Relaxed structures: Ca3Cu8Ga3

In Ca3Cu8Ga3, one Ca atom in 6 (15-fold site) was replaced by Sc, Y or Hf. All runs used one cell of 28 atoms, in which the atoms and the lattice relaxed.

Ca3Cu8Ga3 (P-1), relaxed in r2SCAN:
{"group": "P-1", "cell": {"a": 4.202, "b": 7.797, "c": 7.995, "alpha": 67.82, "beta": 74.82, "gamma": 74.44}, "sites": [["Ca", "1a", 0, 0, 0], ["Ca", "2i", 0.3043, 0.7114, 0.68], ["Cu", "2i", 0.1188, 0.156, 0.6067], ["Cu", "2i", 0.1223, 0.5914, 0.1645], ["Cu", "2i", 0.3326, 0.0267, 0.3077], ["Cu", "2i", 0.4975, 0.2989, 0.7053], ["Ga", "1g", 0, 0.5, 0.5], ["Ga", "2i", 0.325, 0.3302, 0.0201]]}

Sc substituting for Ca (15-fold site) in Ca3Cu8Ga3 (P-1), 1 in 6, relaxed in r2SCAN:
28
Lattice="7.518 2.0886 0.0351 -2.5403 2.0901 -7.1869 0.0018 8.3478 -0.0044" pbc="T T T"
Ga -0.026 4.108 -6.987
Ga -0.055 8.418 -6.97
Cu 2.307 4.171 -5.959
Cu 2.273 8.362 -6.013
Cu 3.511 6.286 -5.055
Cu 3.464 10.425 -5.013
Sc 0.51 2.088 -4.869
Cu -1.489 4.101 -4.913
Ca 0.452 6.266 -4.906
Cu -1.497 8.43 -4.877
Cu 4.773 4.188 -4.325
Cu 4.86 8.35 -4.332
Ga 2.512 8.386 -3.613
Ga 2.471 4.142 -3.538
Cu 0.145 4.164 -2.914
Cu 0.203 8.352 -2.887
Cu 6.517 4.167 -2.372
Ca 4.503 6.262 -2.253
Ca 4.523 10.436 -2.251
Cu 1.502 2.108 -2.161
Cu 6.529 8.353 -2.194
Cu 1.476 6.232 -2.087
Cu 2.616 8.345 -1.191
Cu 2.677 4.175 -1.074
Ga 5.057 4.168 -0.138
Ga 4.943 8.361 -0.11
Ca 7.505 6.266 0.009
Ca 7.509 10.432 0.026

Sc substituting for Ca (15-fold site) in Ca3Cu8Ga3 (P-1), 1 in 6, relaxed in PBEsol:
28
Lattice="7.4645 2.079 0.0271 -2.5145 2.0793 -7.1274 0.0024 8.3075 -0.0037" pbc="T T T"
Ga -0.02 4.089 -6.924
Ga -0.053 8.376 -6.907
Cu 2.267 8.321 -5.976
Cu 2.303 4.151 -5.918
Cu 3.493 6.258 -5.012
Cu 3.451 10.372 -4.976
Cu -1.467 4.082 -4.868
Ca 0.461 6.235 -4.872
Sc 0.513 2.078 -4.834
Cu -1.472 8.388 -4.825
Cu 4.745 4.167 -4.293
Cu 4.846 8.31 -4.289
Ga 2.503 8.341 -3.588
Ga 2.456 4.126 -3.51
Cu 0.14 4.145 -2.892
Cu 0.204 8.311 -2.868
Cu 6.459 4.144 -2.36
Ca 4.47 6.231 -2.236
Cu 6.471 8.316 -2.193
Ca 4.485 10.387 -2.235
Cu 1.486 2.099 -2.146
Cu 1.466 6.202 -2.079
Cu 2.596 8.304 -1.178
Cu 2.656 4.156 -1.062
Ga 5.03 4.147 -0.156
Ga 4.916 8.322 -0.126
Ca 7.452 6.238 0.004
Ca 7.457 10.382 0.017

Sc substituting for Ca (15-fold site) in Ca3Cu8Ga3 (P-1), 1 in 6, relaxed in HSE06:
28
Lattice="7.6047 2.1239 0.0915 -2.6241 2.1294 -7.296 0.0015 8.4901 -0.0085" pbc="T T T"
Ca 4.968 4.248 -7.203
Ga -0.067 4.177 -7.092
Ga -0.101 8.573 -7.076
Cu 2.225 8.506 -6.071
Cu 2.252 4.244 -6.015
Cu 3.473 6.39 -5.062
Cu -1.536 4.171 -5.024
Ca 0.41 6.379 -4.977
Cu -1.544 8.579 -4.986
Cu 3.429 10.612 -5.031
Sc 0.486 2.125 -4.948
Cu 4.818 4.263 -4.312
Cu 4.885 8.494 -4.341
Ga 2.474 4.217 -3.567
Ga 2.508 8.53 -3.641
Cu 0.113 4.232 -2.991
Cu 0.169 8.498 -2.952
Cu 6.572 4.241 -2.309
Cu 1.532 2.144 -2.203
Ca 4.544 6.371 -2.24
Ca 4.565 10.612 -2.245
Cu 1.512 6.337 -2.135
Cu 6.585 8.495 -2.122
Cu 2.659 8.487 -1.192
Cu 2.733 4.249 -1.062
Ga 5.12 4.236 -0.087
Ga 4.977 8.501 -0.057
Ca 7.592 6.371 0.053

Sc substituting for Ca (15-fold site) in Ca3Cu8Ga3 (P-1), 1 in 6, relaxed in HISS:
28
Lattice="7.5939 2.1223 0.1116 -2.6396 2.1278 -7.2932 0.002 8.4822 -0.0091" pbc="T T T"
Ca 4.941 4.246 -7.177
Ga -0.075 4.177 -7.093
Ga -0.102 8.565 -7.077
Cu 2.222 4.241 -5.998
Cu 2.205 8.497 -6.045
Cu -1.543 4.169 -5.029
Ca 0.391 6.376 -4.967
Cu 3.435 6.379 -5.038
Cu -1.553 8.57 -4.998
Cu 3.391 10.606 -5.006
Sc 0.47 2.122 -4.949
Cu 4.803 4.26 -4.289
Cu 4.848 8.486 -4.334
Ga 2.466 4.212 -3.56
Ga 2.489 8.526 -3.624
Cu 0.117 4.229 -2.99
Cu 0.162 8.491 -2.946
Cu 6.556 4.241 -2.278
Cu 1.542 2.142 -2.204
Ca 4.537 6.368 -2.228
Ca 4.561 10.6 -2.23
Cu 1.521 6.336 -2.138
Cu 6.57 8.485 -2.082
Cu 2.657 8.481 -1.185
Cu 2.732 4.247 -1.064
Ga 5.099 4.232 -0.064
Ca -0.011 4.241 -0.043
Ga 4.955 8.49 -0.033

Y substituting for Ca (15-fold site) in Ca3Cu8Ga3 (P-1), 1 in 6, relaxed in r2SCAN:
28
Lattice="7.5313 2.0935 0.051 -2.559 2.0919 -7.2806 -0.0006 8.3762 0.0027" pbc="T T T"
Ga -0.025 4.176 -7.116
Ga -0.024 8.379 -7.103
Cu 2.291 4.189 -6.044
Cu 2.306 8.37 -6.042
Cu 3.472 6.272 -5.099
Cu 3.456 10.472 -5.078
Cu -1.567 4.181 -5.047
Cu -1.578 8.381 -5.042
Y 0.43 2.089 -4.933
Ca 0.424 6.283 -4.928
Cu 4.818 4.191 -4.38
Cu 4.783 8.371 -4.41
Ga 2.492 4.175 -3.609
Ga 2.48 8.387 -3.598
Cu 0.164 4.19 -2.883
Cu 0.164 8.373 -2.864
Ca 4.541 6.286 -2.298
Ca 4.55 10.465 -2.297
Cu 1.515 2.102 -2.153
Cu 6.553 4.19 -2.202
Cu 1.501 6.276 -2.12
Cu 6.559 8.373 -2.143
Cu 2.676 4.19 -1.157
Cu 2.658 8.373 -1.159
Ga 5.014 4.187 -0.114
Ga 4.987 8.379 -0.102
Ca 7.523 2.095 0.049
Ca 0 4.187 -0.021

Y substituting for Ca (15-fold site) in Ca3Cu8Ga3 (P-1), 1 in 6, relaxed in PBEsol:
28
Lattice="7.4756 2.0886 0.0176 -2.5081 2.0858 -7.1846 0.0008 8.3513 0.0021" pbc="T T T"
Ga -0.014 4.164 -7.015
Ga -0.016 8.355 -7.003
Cu 2.317 4.176 -5.999
Cu 2.325 8.348 -6
Cu 3.49 6.259 -5.052
Cu 3.476 10.439 -5.035
Y 0.472 2.086 -4.895
Cu -1.503 4.168 -4.931
Ca 0.472 6.264 -4.894
Cu -1.511 8.358 -4.923
Cu 4.812 4.18 -4.33
Cu 4.797 8.348 -4.336
Ga 2.49 4.164 -3.578
Ga 2.485 8.361 -3.572
Cu 0.165 4.177 -2.87
Cu 0.169 8.349 -2.858
Cu 6.485 4.178 -2.255
Ca 4.492 6.263 -2.27
Ca 4.501 10.439 -2.271
Cu 6.483 8.35 -2.218
Cu 1.493 2.096 -2.135
Cu 1.477 6.257 -2.104
Cu 2.644 4.178 -1.14
Cu 2.63 8.349 -1.145
Ga 4.998 4.174 -0.153
Ga 4.972 8.355 -0.145
Ca 7.468 2.088 0.013
Ca -0.002 4.176 -0.014

Y substituting for Ca (15-fold site) in Ca3Cu8Ga3 (P-1), 1 in 6, relaxed in HSE06:
28
Lattice="7.6192 2.1315 0.0837 -2.6207 2.1331 -7.3761 0.0001 8.5258 -0.0019" pbc="T T T"
Ca 4.991 4.267 -7.289
Ga -0.051 4.249 -7.21
Ga -0.05 8.539 -7.192
Cu 2.267 4.268 -6.109
Cu 2.29 8.521 -6.108
Cu -1.589 4.255 -5.129
Cu 3.466 6.384 -5.122
Cu -1.602 8.538 -5.122
Cu 3.451 10.666 -5.106
Y 0.429 2.13 -5.011
Ca 0.413 6.401 -5
Cu 4.87 4.272 -4.375
Cu 4.823 8.524 -4.424
Ga 2.501 4.242 -3.643
Ga 2.487 8.55 -3.631
Cu 0.139 4.264 -2.96
Cu 0.142 8.524 -2.929
Ca 4.573 6.4 -2.294
Ca 4.589 10.651 -2.295
Cu 1.546 2.143 -2.194
Cu 6.606 4.268 -2.198
Cu 1.531 6.385 -2.16
Cu 6.613 8.524 -2.12
Cu 2.703 8.521 -1.161
Cu 2.73 4.268 -1.15
Ga 5.076 4.26 -0.084
Ga 5.034 8.527 -0.07
Ca 0.003 4.261 -0.035

Y substituting for Ca (15-fold site) in Ca3Cu8Ga3 (P-1), 1 in 6, relaxed in HISS:
28
Lattice="7.6123 2.1281 0.1096 -2.6434 2.1299 -7.3886 0.001 8.5092 -0.0033" pbc="T T T"
Ca 4.961 4.262 -7.271
Ga -0.055 4.244 -7.227
Ga -0.049 8.524 -7.209
Cu 2.234 4.262 -6.094
Cu 2.265 8.504 -6.09
Cu -1.611 4.247 -5.169
Cu -1.625 8.522 -5.165
Cu 3.421 6.37 -5.102
Cu 3.408 10.65 -5.087
Y 0.403 2.125 -5.01
Ca 0.381 6.391 -4.993
Cu 4.842 4.265 -4.364
Cu 4.78 8.509 -4.434
Ga 2.486 4.234 -3.638
Ga 2.469 8.536 -3.622
Cu 0.14 4.257 -2.957
Cu 0.142 8.507 -2.917
Ca 4.574 6.393 -2.289
Ca 4.59 10.627 -2.29
Cu 1.558 2.14 -2.198
Cu 6.595 4.261 -2.152
Cu 1.548 6.372 -2.167
Cu 6.612 8.508 -2.054
Cu 2.736 4.262 -1.154
Cu 2.705 8.504 -1.162
Ga 5.052 4.252 -0.054
Ca 0.007 4.25 -0.043
Ga 5.01 8.509 -0.039

Hf substituting for Ca (15-fold site) in Ca3Cu8Ga3 (P-1), 1 in 6, relaxed in r2SCAN:
28
Lattice="7.5429 2.0817 0.029 -2.5441 2.0864 -7.1597 0.0033 8.3153 -0.01" pbc="T T T"
Ga -0.019 4.074 -6.95
Ga -0.073 8.416 -6.923
Cu 2.257 8.335 -6.012
Cu 2.326 4.163 -5.929
Cu 3.54 6.29 -5.054
Cu 3.479 10.378 -4.996
Cu -1.473 4.053 -4.877
Ca 0.457 6.244 -4.894
Hf 0.542 2.084 -4.849
Cu -1.486 8.443 -4.834
Cu 4.749 4.18 -4.332
Cu 4.904 8.326 -4.325
Ga 2.537 8.367 -3.616
Ga 2.47 4.111 -3.508
Cu 0.145 4.152 -2.923
Cu 0.225 8.313 -2.901
Cu 6.537 4.145 -2.449
Cu 1.514 2.103 -2.169
Ca 4.506 6.234 -2.248
Cu 6.55 8.321 -2.178
Ca 4.536 10.402 -2.249
Cu 1.468 6.195 -2.065
Cu 2.617 8.307 -1.199
Cu 2.694 4.164 -1.033
Ga 5.103 4.147 -0.153
Ga 4.951 8.335 -0.118
Ca 7.525 6.242 -0.004
Ca 7.537 10.398 0.003

Hf substituting for Ca (15-fold site) in Ca3Cu8Ga3 (P-1), 1 in 6, relaxed in PBEsol:
28
Lattice="7.4874 2.0719 0.0256 -2.5218 2.0743 -7.1072 0.0036 8.2747 -0.0078" pbc="T T T"
Ga -0.018 4.056 -6.896
Ga -0.073 8.369 -6.87
Cu 2.248 8.293 -5.974
Cu 2.312 4.14 -5.891
Cu 3.512 6.255 -5.008
Cu 3.458 10.326 -4.958
Ca 0.461 6.212 -4.864
Hf 0.534 2.073 -4.812
Cu -1.459 4.039 -4.846
Cu -1.468 8.391 -4.794
Cu 4.726 4.158 -4.298
Cu 4.883 8.283 -4.284
Ga 2.524 8.314 -3.59
Ga 2.457 4.101 -3.483
Cu 0.139 4.131 -2.902
Cu 0.222 8.273 -2.88
Cu 6.48 4.123 -2.412
Cu 1.497 2.095 -2.153
Ca 4.475 6.204 -2.23
Cu 6.493 8.284 -2.174
Ca 4.496 10.35 -2.232
Cu 1.462 6.166 -2.062
Cu 2.598 8.268 -1.185
Cu 2.673 4.143 -1.025
Ga 5.073 4.126 -0.166
Ga 4.923 8.296 -0.13
Ca 7.47 6.214 -0.005
Ca 7.481 10.346 0.002

Hf substituting for Ca (15-fold site) in Ca3Cu8Ga3 (P-1), 1 in 6, relaxed in HSE06:
28
Lattice="7.6326 2.1097 0.0805 -2.6261 2.1262 -7.2603 -0.0034 8.4515 -0.0142" pbc="T T T"
Ga -0.054 4.131 -7.042
Ga -0.119 8.574 -7.015
Cu 2.218 8.465 -6.072
Cu 2.28 4.236 -5.985
Cu 3.508 6.386 -5.065
Cu -1.521 4.121 -4.981
Ca 0.418 6.355 -4.96
Cu 3.451 10.558 -5.02
Hf 0.525 2.116 -4.92
Cu -1.537 8.59 -4.929
Cu 4.793 4.251 -4.316
Cu 4.92 8.459 -4.342
Ga 2.522 8.521 -3.65
Ga 2.468 4.167 -3.538
Cu 0.111 4.221 -2.997
Cu 0.187 8.449 -2.957
Cu 6.598 4.211 -2.397
Cu 1.538 2.139 -2.195
Ca 4.54 6.333 -2.239
Ca 4.573 10.568 -2.244
Cu 1.493 6.29 -2.104
Cu 6.603 8.449 -2.103
Cu 2.65 8.439 -1.21
Cu 2.751 4.236 -1.017
Ga 5.18 4.207 -0.111
Ga 4.968 8.465 -0.065
Ca -0.017 4.227 -0.05
Ca 7.621 10.559 0.06

Hf substituting for Ca (15-fold site) in Ca3Cu8Ga3 (P-1), 1 in 6, relaxed in HISS:
28
Lattice="7.6221 2.1064 0.1014 -2.6431 2.1252 -7.2533 -0.0049 8.4436 -0.0148" pbc="T T T"
Ga -0.064 4.128 -7.036
Ga -0.121 8.568 -7.009
Cu 2.25 4.234 -5.967
Cu 2.201 8.452 -6.043
Cu -1.53 4.119 -4.983
Cu 3.469 6.372 -5.036
Cu 3.412 10.552 -4.991
Hf 0.51 2.114 -4.919
Ca 0.396 6.351 -4.95
Cu -1.548 8.581 -4.936
Cu 4.78 4.246 -4.289
Cu 4.877 8.449 -4.334
Ga 2.497 8.519 -3.629
Ga 2.457 4.16 -3.53
Cu 0.112 4.219 -2.998
Cu 0.174 8.442 -2.951
Cu 6.581 4.21 -2.365
Cu 1.545 2.137 -2.191
Ca 4.53 6.329 -2.224
Ca 4.565 10.554 -2.227
Cu 1.499 6.286 -2.106
Cu 6.585 8.438 -2.059
Cu 2.645 8.432 -1.2
Cu 2.751 4.234 -1.014
Ca -0.014 4.22 -0.057
Ga 5.167 4.203 -0.09
Ga 4.942 8.453 -0.039
Ca 7.61 10.546 0.084
